Relaxed structures: ScTaC2

One point defect at a time was put into ScTaC2: Ta-on-Sc antisite; C interstitial; B interstitial. The perfect cell has 28 atoms. Its lattice was held, and the atoms relaxed.

A neutral Ta-on-Sc antisite in ScTaC2 (R-3m), 28-atom cell, relaxed in PBE (VASP):
{"group": "R-3", "cell": {"a": 8.468, "c": 15.929}, "sites": [["C", "6c", 0, 0, 0.2443], ["C", "18f", 0.046, 0.813, 0.9142], ["C", "18f", 0.0486, 0.8096, 0.422], ["Sc", "18f", 0.0481, 0.8101, 0.6668], ["Ta", "3a", 0, 0, 0], ["Ta", "3b", 0, 0, 0.5], ["Ta", "18f", 0.0472, 0.8078, 0.1675]]}

A neutral C interstitial in ScTaC2 (R-3m), 28-atom cell, relaxed in PBE (VASP):
{"group": "R3", "cell": {"a": 8.468, "c": 15.929}, "sites": [["C", "3a", 0, 0, 0.0939], ["C", "3a", 0, 0, 0.2585], ["C", "3a", 0, 0, 0.6112], ["C", "9b", 0.0417, 0.8369, 0.2767], ["C", "9b", 0.0468, 0.8094, 0.7651], ["C", "9b", 0.1375, 0.4253, 0.106], ["C", "9b", 0.1463, 0.4287, 0.6098], ["Sc", "3a", 0, 0, 0.8546], ["Sc", "9b", 0.0448, 0.8013, 0.5256], ["Sc", "9b", 0.1386, 0.4197, 0.85], ["Ta", "3a", 0, 0, 0.384], ["Ta", "9b", 0.049, 0.8125, 0.0223], ["Ta", "9b", 0.14, 0.4314, 0.3551]]}

A neutral B interstitial in ScTaC2 (R-3m), 28-atom cell, relaxed in PBE (VASP):
{"group": "R3", "cell": {"a": 8.468, "c": 15.929}, "sites": [["B", "3a", 0, 0, 0.2527], ["C", "3a", 0, 0, 0.0983], ["C", "3a", 0, 0, 0.6114], ["C", "9b", 0.0431, 0.8326, 0.2761], ["C", "9b", 0.0466, 0.8091, 0.7654], ["C", "9b", 0.1381, 0.426, 0.1048], ["C", "9b", 0.1468, 0.4289, 0.6106], ["Sc", "3a", 0, 0, 0.8551], ["Sc", "9b", 0.0445, 0.8013, 0.5259], ["Sc", "9b", 0.1337, 0.413, 0.8507], ["Ta", "3a", 0, 0, 0.3827], ["Ta", "9b", 0.0486, 0.8118, 0.0232], ["Ta", "9b", 0.1413, 0.4311, 0.3545]]}
